Crystal record: Rb4MnNi2O6 (C2/m)

The starting structure is that of K4Ni3O6 (C2/m), with the Ni on one of its sites replaced by Mn, and K replaced by Rb.

VASP relaxed the atoms and the lattice in PBE+U, with PBE PAW potentials (O, Mn_pv, Ni_pv, Rb_sv), a 520 eV cutoff, Gaussian smearing of 0.05 eV, U = 3.9 eV on Mn d, U = 6.2 eV on Ni d and 4×4×3 k-points along the computed cell's own vectors. r2SCAN was run once at that geometry, with no U, from the same starting spins. The spins are collinear and spin–orbit coupling is left out, so no moment has an orbital part. An atom's moment is the part within a sphere round it, so the atoms' moments needn't add up to the cell's. In a test, such moments on V to Ni lay typically 0.2 to 0.4 μB from measured ordered moments. In a test, a search of spin orders like the one below ended with antiparallel spins for three in four known antiferromagnets, and with parallel ones for seven in eight ferromagnets.

Computing times, on virtual CPUs of a shared Intel Xeon server
Method | k-points | Work | Runs | Total CPU time
PBE+U (VASP) | 4×4×3 | 1 cell of 13 atoms, relaxed | 15 | 32 h
r2SCAN (VASP) | 4×4×3 | 1 cell of 13 atoms, fixed geometry | 1 | 34 min
A total includes any relaxation, mostly from another method's geometry, and further runs for band edges, spin states, other properties or references, whose cells and meshes can differ.

The PBE+U formation energy is against the pure elements, each relaxed by the same method but with no U on Mn or Ni. It includes the fitted corrections of Wang et al. (2021) that the Materials Project uses: −0.687 eV for each O, −1.668 eV for each Mn and −2.541 eV for each Ni. In a test on known compounds, such values lay typically 0.05 eV per atom from measured enthalpies, and over 0.18 in one case of ten. It doesn't show whether the crystal is stable against other compounds.

The crystal is monoclinic (C2/m). Its 13-atom cell in POSCAR format:
Rb4MnNi2O6
1.0
4.8449 -3.2338 -0.0125
4.8449 3.2338 -0.0125
-0.1785 0 8.2286
O Mn Ni Rb
6 1 2 4
Direct
0.7392 0.1367 0.843
0.1367 0.7392 0.843
0.2608 0.8633 0.157
0.8633 0.2608 0.157
0.8044 0.1956 0.5
0.1956 0.8044 0.5
0 0 0
0.9671 0.9671 0.6691
0.0329 0.0329 0.3309
0.6727 0.6727 0.3776
0.3273 0.3273 0.6224
0.6486 0.6486 0.8826
0.3514 0.3514 0.1174

Spin moments in μB, in the same order of atoms:
PBE+U: −0.03 −0.03 −0.03 −0.03 0.00 0.00 3.78 1.54 1.54 0.00 0.00 0.00 0.00
r2SCAN: 0.02 0.02 0.02 0.02 0.11 0.11 3.59 0.42 0.42 0.00 0.00 0.00 0.00

Property | Method and value
Net spin moment of the 13-atom cell | PBE+U gives 7.00 μB, r2SCAN gives 5.00 μB
Formation energy | PBE+U gives −1.441 eV/atom
Volume | PBE+U gives 19.83 Å³ per atom

In PBE+U the state given has parallel spins, and a gap at the computed k-points. Its spins started with sizes of 5 μB on Mn and 3 μB on Ni. The crystal was first relaxed from a start with parallel spins, and two other patterns of signs were then tried at that geometry. The first state is the one given. The nearest other had antiparallel spins that cancel, and lay within 1 meV per atom of Mn or Ni of it, above or below. So small a difference leaves the true order open. The same was done from low starting moments on Ni, which ended 5 meV per atom higher, with up to 0.4 μB on Ni. The relaxation kept the symmetry of the atoms and their starting spins. Any distortions of under 0.02 Å were then averaged out. r2SCAN reached another spin state than PBE+U did.